Relaxed structures: KLaIn2Cl6

One point defect at a time was put into KLaIn2Cl6: Cl vacancy (site 1 of 2); Cl vacancy (site 2 of 2); H interstitial. The perfect cell has 30 atoms. Its lattice was held, and the atoms relaxed.

KLaIn2Cl6 (R3), relaxed in HSE06:
{"group": "R3", "cell": {"a": 7.928, "c": 20.073}, "sites": [["Cl", "9b", 0.0016, 0.4043, 0.7724], ["Cl", "9b", 0.0248, 0.7461, 0.5993], ["In", "3a", 0, 0, 0.2115], ["In", "3a", 0, 0, 0.7123], ["K", "3a", 0, 0, 0.9997], ["La", "3a", 0, 0, 0.5066]]}

A neutral Cl vacancy (site 1 of 2) in KLaIn2Cl6 (R3), 30-atom cell, spin-polarized, relaxed in HSE06:
29
Lattice="-3.9639 6.8657 0 3.9639 6.8657 0 0 0 -20.0732" pbc="T T T"
K -3.921 6.855 -19.995
In 0.061 9.153 -19.14
Cl -0.679 2.294 -17.942
Cl 2.412 5.035 -17.846
Cl -1.469 6.431 -17.849
La 0.027 4.522 -16.474
In -3.879 6.754 -15.792
Cl -2.234 4.352 -14.855
Cl 1.199 2.785 -14.564
Cl 1.069 6.304 -14.533
K 0.074 8.991 -13.565
In 0.643 4.466 -12.147
Cl -1.815 7.439 -11.442
Cl 2.242 8.634 -11.363
La 3.878 6.987 -9.916
In -0.429 9.736 -9.635
Cl 0.785 2.044 -8.168
Cl -2.752 5.187 -8.202
Cl 1.844 6.563 -8.054
K -0.114 4.611 -6.652
In 3.821 6.794 -5.814
Cl 2.359 4.106 -4.573
Cl -0.789 6.824 -4.483
Cl 2.383 9.599 -4.541
La -0.004 9.152 -3.188
In -0.003 4.587 -2.407
Cl 0.91 11.097 -1.361
Cl 1.251 7.429 -1.334
Cl -2.078 8.975 -1.298

A neutral Cl vacancy (site 1 of 2) in KLaIn2Cl6 (R3), 30-atom cell, spin-polarized, relaxed in PBEsol:
29
Lattice="-3.8917 6.7406 0 3.8917 6.7406 0 0 0 -19.3452" pbc="T T T"
K -3.864 6.723 -19.296
In 0.053 8.978 -18.421
Cl -0.769 2.216 -17.222
Cl 2.443 4.867 -17.19
Cl -1.454 6.342 -17.214
La 0.048 4.46 -15.857
In -3.788 6.678 -15.2
Cl -2.056 4.437 -14.058
Cl 1.124 2.679 -13.982
Cl 1.16 6.223 -13.982
K 0.077 8.884 -13.077
In 0.382 4.414 -11.683
Cl -1.669 7.133 -11.047
Cl 2.322 8.696 -10.962
La 3.795 6.81 -9.632
In -0.405 9.478 -9.316
Cl 0.893 1.904 -7.856
Cl -2.825 4.996 -7.858
Cl 1.741 6.598 -7.812
K -0.097 4.517 -6.524
In 3.767 6.699 -5.603
Cl 2.298 4.078 -4.45
Cl -1.513 2.654 -4.422
Cl -0.873 6.67 -4.376
La -0.017 8.971 -3.123
In -0.007 4.485 -2.376
Cl 1.169 7.222 -1.291
Cl 0.952 10.85 -1.291
Cl -2.07 8.877 -1.236

A neutral Cl vacancy (site 1 of 2) in KLaIn2Cl6 (R3), 30-atom cell, spin-polarized, relaxed in r2SCAN:
29
Lattice="-3.9764 6.8873 0 3.9764 6.8873 0 0 0 -19.0573" pbc="T T T"
In 0.083 9.209 -18.078
Cl -0.636 2.332 -17.105
Cl 2.43 5.141 -16.964
Cl -1.512 6.502 -16.994
La 0.014 4.584 -15.651
In -3.899 6.812 -14.945
Cl -2.276 4.424 -14.067
Cl 1.149 2.837 -13.722
Cl 1.086 6.325 -13.688
K 0.041 9.041 -12.939
In 0.719 4.494 -11.36
Cl -1.769 7.377 -10.92
Cl 2.29 8.72 -10.84
La 3.867 6.927 -9.503
In -0.419 9.638 -9.123
Cl 0.848 1.946 -7.749
Cl -2.876 5.132 -7.696
Cl 1.823 6.691 -7.611
K -0.105 4.592 -6.468
In 3.82 6.782 -5.416
Cl 2.315 4.078 -4.456
Cl -1.552 2.78 -4.37
Cl -0.766 6.776 -4.315
La -0.004 9.165 -3.107
In -0.021 4.586 -2.252
Cl 0.922 11.124 -1.289
Cl 1.236 7.47 -1.215
Cl -2.051 9.033 -1.188
K -3.924 6.89 -0.007

A neutral Cl vacancy (site 2 of 2) in KLaIn2Cl6 (R3), 30-atom cell, spin-polarized, relaxed in HSE06:
29
Lattice="-3.9639 6.8657 0 3.9639 6.8657 0 0 0 -20.0732" pbc="T T T"
In 0.003 9.151 -19.234
Cl -0.728 2.3 -17.949
Cl 2.351 5.135 -17.942
Cl -1.65 6.404 -17.918
La 0.001 4.609 -16.576
In 0.009 0.083 -15.841
Cl 1.238 2.873 -14.758
Cl -2.116 4.347 -14.695
Cl 0.83 6.554 -14.693
K -0.102 9.193 -13.192
In -0.147 4.682 -12.503
Cl -1.911 7.121 -11.572
Cl 2.211 8.937 -11.018
Cl -0.78 11.362 -10.83
La 3.83 7.046 -9.927
In 0.225 9.979 -8.458
Cl -2.843 8.655 -8.08
Cl 1.903 6.665 -7.946
K 0.068 4.468 -6.803
In 0.292 13.013 -6.135
Cl -1.588 10.779 -4.781
Cl -1.724 2.986 -4.741
Cl -0.576 6.741 -4.635
La 0.026 9.081 -3.275
In -0.036 4.549 -2.578
Cl 1.236 7.389 -1.384
Cl -2.081 8.926 -1.417
Cl 0.906 11.037 -1.422
K -3.947 6.845 -0.029

A neutral Cl vacancy (site 2 of 2) in KLaIn2Cl6 (R3), 30-atom cell, spin-polarized, relaxed in PBEsol:
29
Lattice="-3.8917 6.7406 0 3.8917 6.7406 0 0 0 -19.3452" pbc="T T T"
In -0.012 8.978 -18.502
Cl -0.802 2.207 -17.313
Cl 2.375 4.943 -17.314
Cl -1.608 6.333 -17.3
La -0.003 4.501 -15.992
In 0.003 0.033 -15.274
Cl 1.179 2.749 -14.188
Cl -2.098 4.302 -14.131
Cl 0.885 6.416 -14.144
K -0.088 9.026 -12.63
In -0.095 4.556 -11.987
Cl -1.833 6.903 -11.129
Cl 2.197 8.923 -10.431
Cl -0.914 11.123 -10.305
La 3.77 6.897 -9.492
In 0.261 9.701 -7.974
Cl -2.602 8.426 -7.713
Cl 1.864 6.789 -7.504
K 0.086 4.422 -6.823
In 0.359 12.707 -5.846
Cl 2.083 9.819 -4.784
Cl -1.63 10.611 -4.702
Cl -0.586 6.644 -4.621
La 0.003 8.933 -3.22
In -0.03 4.483 -2.624
Cl 1.125 7.171 -1.375
Cl -2.087 8.87 -1.381
Cl 0.975 10.801 -1.368
K 0 13.458 -0.097

A neutral Cl vacancy (site 2 of 2) in KLaIn2Cl6 (R3), 30-atom cell, spin-polarized, relaxed in r2SCAN:
29
Lattice="-3.9764 6.8873 0 3.9764 6.8873 0 0 0 -19.0573" pbc="T T T"
In -0.001 9.185 -18.097
Cl -0.689 2.254 -17.125
Cl 2.401 5.175 -17.114
Cl -1.703 6.413 -17.086
La 0.017 4.616 -15.814
In 0.045 0.092 -15.005
Cl 1.262 2.892 -14.004
Cl -2.089 4.325 -13.924
Cl 0.821 6.577 -13.938
K -0.093 9.226 -12.527
In -0.16 4.723 -11.774
Cl -1.984 7.12 -11.145
Cl 2.193 9.019 -10.411
Cl -0.807 11.357 -10.241
La 3.826 7.062 -9.424
In 0.222 10.06 -7.859
Cl -2.776 8.689 -7.662
Cl 1.901 6.779 -7.424
K 0.017 4.502 -6.649
In 0.269 13.075 -5.697
Cl -1.607 10.786 -4.654
Cl -1.696 2.978 -4.574
Cl -0.573 6.71 -4.454
La 0.032 9.088 -3.147
In -0.043 4.547 -2.417
Cl -2.065 9.019 -1.278
Cl 0.96 11.031 -1.305
Cl 1.165 7.378 -1.23
K -3.959 6.863 -0.165

A neutral H interstitial in KLaIn2Cl6 (R3), 30-atom cell, spin-polarized, relaxed in HSE06:
31
Lattice="-3.9639 6.8657 0 3.9639 6.8657 0 0 0 -20.0732" pbc="T T T"
In 0 9.154 -19.434
Cl -0.754 2.3 -18.07
Cl 2.349 5.062 -18.07
Cl -1.595 6.369 -18.07
La 0 4.577 -16.646
In 0 0 -15.935
Cl 1.262 2.839 -14.82
Cl -2.136 4.353 -14.82
Cl 0.874 6.539 -14.82
K 0 9.154 -13.169
In 0 4.577 -12.55
Cl -1.595 7.152 -11.178
Cl 2.532 8.774 -11.178
Cl -0.937 11.537 -11.178
La 0 0 -9.897
Cl 1.78 6.995 -7.929
Cl -2.76 8.693 -7.929
In 0 9.154 -7.901
Cl 0.98 11.775 -7.929
K 0 4.577 -6.787
H 0 9.154 -6.113
In 0 0 -5.392
Cl -1.387 2.753 -4.584
Cl 2.273 4.288 -4.584
Cl -0.886 6.691 -4.584
La 0 9.154 -3.536
In 0 4.577 -2.379
Cl 1.312 7.503 -1.655
Cl -2.086 8.844 -1.655
Cl 0.774 11.116 -1.655
K 0 0 -0.091

A neutral H interstitial in KLaIn2Cl6 (R3), 30-atom cell, spin-polarized, relaxed in PBEsol:
31
Lattice="-3.8917 6.7406 0 3.8917 6.7406 0 0 0 -19.3452" pbc="T T T"
In 0 8.987 -18.704
Cl -0.816 2.235 -17.417
Cl 2.364 4.916 -17.417
Cl -1.548 6.33 -17.417
La 0 4.494 -16.049
In 0 0 -15.386
Cl 1.17 2.725 -14.227
Cl -2.117 4.365 -14.227
Cl 0.947 6.391 -14.227
K 0 8.987 -12.729
In 0 4.494 -12.03
Cl -1.471 7.033 -10.72
Cl 2.428 8.691 -10.72
Cl -0.957 11.239 -10.72
La 0 0 -9.566
In 0 8.987 -7.717
Cl 1.773 6.867 -7.617
Cl -2.723 8.512 -7.617
Cl 0.95 11.583 -7.617
K 0 4.494 -6.615
H 0 8.987 -5.907
In 0 0 -5.221
Cl -1.327 2.697 -4.456
Cl 2.219 4.243 -4.456
Cl -0.893 6.541 -4.456
La 0 8.987 -3.444
In 0 4.494 -2.331
Cl 1.246 7.315 -1.574
Cl -2.071 8.745 -1.574
Cl 0.826 10.903 -1.574
K 0 0 -0.125

A neutral H interstitial in KLaIn2Cl6 (R3), 30-atom cell, spin-polarized, relaxed in r2SCAN:
31
Lattice="-3.9764 6.8873 0 3.9764 6.8873 0 0 0 -19.0573" pbc="T T T"
In 0 9.183 -18.379
Cl -0.732 2.266 -17.185
Cl 2.38 5.12 -17.185
Cl -1.648 6.388 -17.185
La 0 4.592 -15.83
In 0 0 -15.075
Cl 1.239 2.851 -13.986
Cl -2.126 4.389 -13.986
Cl 0.888 6.534 -13.986
K 0 9.183 -12.565
In 0 4.592 -11.784
Cl -1.573 7.243 -10.631
Cl 2.467 8.791 -10.631
Cl -0.894 11.515 -10.631
La 0 0 -9.409
In 0 9.183 -7.66
Cl 1.802 7.042 -7.467
Cl -2.755 8.693 -7.467
Cl 0.953 11.814 -7.467
K 0 4.592 -6.589
H 0 9.183 -5.878
In 0 0 -4.975
Cl -1.364 2.804 -4.405
Cl 2.23 4.304 -4.405
Cl -0.866 6.667 -4.405
La 0 9.183 -3.431
In 0 4.592 -2.237
Cl 1.31 7.533 -1.546
Cl -2.084 8.873 -1.546
Cl 0.774 11.143 -1.546
K 0 0 -0.157
